Relaxed structures: Al5P4As

One point defect at a time was put into Al5P4As: Al-on-As antisite; Al interstitial. The perfect cell has 40 atoms. Its lattice was held, and the atoms relaxed.

A neutral Al-on-As antisite in Al5P4As (I-4), 40-atom cell, spin-polarized, relaxed in r2SCAN (VASP):
{"group": "I-4", "cell": {"a": 12.324, "c": 11.024}, "sites": [["Al", "2a", 0, 0, 0], ["Al", "8g", 0.051, 0.8452, 0.6255], ["Al", "8g", 0.051, 0.3457, 0.8776], ["Al", "8g", 0.0512, 0.8455, 0.1442], ["Al", "8g", 0.0534, 0.3497, 0.3812], ["Al", "8g", 0.2472, 0.2479, 0.1219], ["As", "2b", 0, 0, 0.5], ["As", "2c", 0, 0.5, 0.25], ["As", "2d", 0, 0.5, 0.75], ["P", "8g", 0.0975, 0.7061, 0.0019], ["P", "8g", 0.1007, 0.6985, 0.4991], ["P", "8g", 0.1018, 0.2046, 0.7433], ["P", "8g", 0.1039, 0.2026, 0.2562]]}

A neutral Al-on-As antisite in Al5P4As (I-4), 40-atom cell, spin-polarized, relaxed in PBEsol (VASP):
{"group": "I-4", "cell": {"a": 12.323, "c": 11.024}, "sites": [["Al", "2a", 0, 0, 0], ["Al", "8g", 0.0509, 0.8448, 0.6255], ["Al", "8g", 0.051, 0.3454, 0.8777], ["Al", "8g", 0.051, 0.8459, 0.1452], ["Al", "8g", 0.054, 0.35, 0.3818], ["Al", "8g", 0.2468, 0.2477, 0.1215], ["As", "2b", 0, 0, 0.5], ["As", "2c", 0, 0.5, 0.25], ["As", "2d", 0, 0.5, 0.75], ["P", "8g", 0.097, 0.7073, 0.0021], ["P", "8g", 0.1005, 0.6982, 0.4989], ["P", "8g", 0.1021, 0.205, 0.7427], ["P", "8g", 0.1043, 0.2028, 0.2568]]}

A neutral Al interstitial in Al5P4As (I-4), 40-atom cell, relaxed in r2SCAN (VASP):
41
Lattice="0 8.7145 5.5121 8.7145 0 -5.5121 0 8.7145 -5.5121" pbc="T T T"
Al 5.266 11.337 -6.939
Al 6.954 7.882 -6.768
As 4.367 4.415 -5.494
P 7.87 6.135 -5.497
P 2.643 7.934 -5.511
P 6.101 9.659 -5.5
P 7.878 14.845 -5.541
Al 7.858 1.922 -4.185
Al 0.983 6.978 -4.168
Al 7.849 10.561 -4.183
Al 6.151 5.307 -4.102
Al 4.372 8.787 -4.138
Al 2.593 12.243 -4.109
Al 6.13 13.943 -4.105
Al 6.991 16.626 -4.126
P 6.983 3.552 -2.757
P 5.226 7.042 -2.786
P 3.514 10.522 -2.78
P 7.036 12.263 -2.759
P 1.749 13.993 -2.78
P 3.49 1.795 -2.74
P 1.763 5.292 -2.739
As 0.094 8.828 -2.691
P 5.214 15.734 -2.723
Al 5.24 11.431 -1.483
Al 0.026 4.436 -1.384
Al 3.499 6.197 -1.418
Al 6.95 7.884 -1.447
Al 0.057 13.066 -1.442
Al 3.4 14.877 -1.354
Al 1.784 0.961 -1.336
Al 1.92 9.735 -1.245
P 0.89 2.707 -0.018
As 4.369 4.4 -0.023
P 2.649 7.883 -0.001
P 6.082 9.665 -0.032
P 0.9 11.42 0.023
Al 0.915 6.988 1.337
Al 4.292 8.793 1.389
Al 2.597 12.247 1.434
As 0.037 8.784 2.73

A neutral Al interstitial in Al5P4As (I-4), 40-atom cell, relaxed in PBEsol (VASP):
41
Lattice="0 8.7139 5.5119 8.7139 0 -5.5119 0 8.7139 -5.5119" pbc="T T T"
Al 5.264 11.332 -6.943
Al 6.955 7.882 -6.767
As 4.368 4.413 -5.492
P 7.869 6.132 -5.498
P 2.648 7.936 -5.515
P 6.099 9.659 -5.5
P 7.877 14.842 -5.539
Al 7.856 1.927 -4.187
Al 0.988 6.978 -4.171
Al 7.846 10.559 -4.186
Al 6.153 5.308 -4.099
Al 4.373 8.784 -4.14
Al 2.589 12.241 -4.105
Al 6.129 13.934 -4.102
Al 6.995 16.628 -4.123
P 6.981 3.554 -2.753
P 5.224 7.041 -2.789
P 3.513 10.518 -2.784
P 7.041 12.257 -2.755
P 1.747 13.995 -2.782
P 3.486 1.794 -2.74
P 1.763 5.293 -2.738
As 0.103 8.834 -2.687
P 5.214 15.732 -2.724
Al 5.239 11.429 -1.487
Al 0.028 4.438 -1.383
Al 3.501 6.196 -1.421
Al 6.947 7.884 -1.448
Al 0.056 13.067 -1.442
Al 3.399 14.875 -1.357
Al 1.783 0.964 -1.332
Al 1.931 9.742 -1.234
P 0.89 2.71 -0.019
As 4.365 4.396 -0.025
P 2.646 7.876 -0.004
P 6.076 9.667 -0.031
P 0.897 11.424 0.025
Al 0.912 6.986 1.334
Al 4.286 8.792 1.388
Al 2.594 12.247 1.437
As 0.039 8.785 2.729
